Relaxed structures: Zr4CN3

One point defect at a time was put into Zr4CN3: C vacancy; N vacancy (site 1 of 2); N interstitial. The perfect cell has 32 atoms. Its lattice was held, and the atoms relaxed.

Zr4CN3 (Pmmm), relaxed in PBE:
{"group": "Pmmm", "cell": {"a": 3.274, "b": 4.614, "c": 6.549}, "sites": [["C", "1e", 0, 0.5, 0], ["N", "1g", 0, 0.5, 0.5], ["N", "2s", 0.5, 0, 0.2538], ["Zr", "1a", 0, 0, 0], ["Zr", "1c", 0, 0, 0.5], ["Zr", "2t", 0.5, 0.5, 0.2466]]}

A neutral C vacancy in Zr4CN3 (Pmmm), 32-atom cell, relaxed in PBE:
{"group": "Fmmm", "cell": {"a": 9.227, "b": 13.094, "c": 13.098}, "sites": [["C", "4b", 0, 0, 0.5], ["C", "8h", 0, 0.2482, 0], ["N", "8c", 0, 0.25, 0.25], ["N", "8i", 0, 0, 0.2484], ["N", "32p", 0.249, 0.124, 0.1259], ["Zr", "8d", 0.25, 0, 0.25], ["Zr", "8e", 0.25, 0.25, 0], ["Zr", "8f", 0.25, 0.25, 0.25], ["Zr", "8g", 0.2418, 0, 0.5], ["Zr", "16m", 0, 0.1247, 0.3764], ["Zr", "16m", 0, 0.1303, 0.1292]]}

A neutral N vacancy (site 1 of 2) in Zr4CN3 (Pmmm), 32-atom cell, relaxed in PBE:
{"group": "Fmmm", "cell": {"a": 9.227, "b": 13.094, "c": 13.098}, "sites": [["C", "8c", 0, 0.25, 0.25], ["C", "8i", 0, 0, 0.2489], ["N", "4b", 0, 0, 0.5], ["N", "8h", 0, 0.2489, 0], ["N", "32p", 0.2492, 0.1251, 0.1232], ["Zr", "8d", 0.25, 0, 0.25], ["Zr", "8e", 0.25, 0.25, 0], ["Zr", "8f", 0.25, 0.25, 0.25], ["Zr", "8g", 0.2402, 0, 0.5], ["Zr", "16m", 0, 0.1245, 0.3743], ["Zr", "16m", 0, 0.1287, 0.1295]]}

A neutral N interstitial in Zr4CN3 (Pmmm), 32-atom cell, relaxed in PBE:
33
Lattice="-6.5471 4.6136 0 6.5471 4.6136 0 0 4.6136 -6.5489" pbc="T T T"
C 0.004 6.905 -6.54
Zr -3.275 9.21 -6.495
C -3.275 11.491 -6.533
C -0.007 11.518 -6.54
Zr 3.272 9.103 -6.401
Zr -4.911 6.944 -4.901
Zr -1.639 6.944 -4.901
Zr 1.618 6.867 -4.935
N -4.873 9.209 -4.85
N -1.676 9.209 -4.85
N 1.642 9.201 -4.884
N 4.903 9.201 -4.884
Zr -1.62 11.48 -4.935
N 3.272 7.005 -3.42
Zr -0.01 4.607 -3.322
N -6.528 6.914 -3.268
N -3.275 6.95 -3.26
N -0.021 6.914 -3.268
Zr 0.007 9.221 -3.322
Zr 3.272 9.187 -3.261
Zr 3.272 4.701 -3.088
Zr -1.519 2.361 -1.66
N 1.47 4.48 -1.696
N -1.622 4.606 -1.662
Zr 1.516 6.975 -1.66
N -1.473 9.094 -1.696
N 1.619 9.219 -1.662
Zr -4.891 6.88 -1.609
Zr -1.659 6.88 -1.609
N 3.272 6.057 -1.149
Zr 0.022 4.596 -0.021
C 3.272 6.904 -0.013
Zr -0.025 9.21 -0.021
